Crystal record: Re2AgGa (P4/mmm)

This crystal was built from Re2AgAl (P4/mmm; itself made from MnZn by substitution) by replacing Al by Ga.

The geometry is from r2SCAN (VASP, 450 eV cutoff) under symmetry constraints. Values from PBE (VASP) follow a separate relaxation.

Computing times, on virtual CPUs of a shared server
Method | k-points | One run
r2SCAN (VASP) | 12×12×5 | 3.5 min on 1 CPU
PBE (VASP) | 12×12×5 | 67 s on 1 CPU
r2SCAN+rVV10 (VASP) | 12×12×5 | 3.9 min on 2 CPUs
One run is the wall time to compute the 4-atom cell from scratch, at fixed geometry with those k-points, plus any analysis of its bands, orbitals and charges, which differs between methods.

A machine-learned potential finds that this structure, once disturbed, distorts and gains at least 189 meV per atom. The density of states is a broadened average over interpolated bands, and can be 20% or more from the value at the Fermi level itself. The Fermi velocity is from interpolated bands, which at times puts it 10 to 20% too low.

Method | Formation energy (eV/atom) | Volume per atom (Å³) | Density of states at E_F (states/eV per atom) | Mean Fermi velocity (10⁵ m/s)
r2SCAN | 0.674 | 14.95 | 0.85 | 4.6
PBE | n/a | 15.32 | 0.91 | 4.4

It has no band gap in r2SCAN, and the states at the Fermi level are mainly Re d. The machine-learned potential PET-OMAD-S has no result, as it relaxes the parent to another structure.

In r2SCAN it is unstable against its elements.

The crystal is tetragonal (P4/mmm). Its primitive cell in POSCAR format:
Re2AgGa
1.0
2.9945 0 0
0 2.9945 0
0 0 6.6679
Ga Ag Re
1 1 2
Direct
0.5 0.5 0.5
0.5 0.5 0
0 0 0.718
0 0 0.282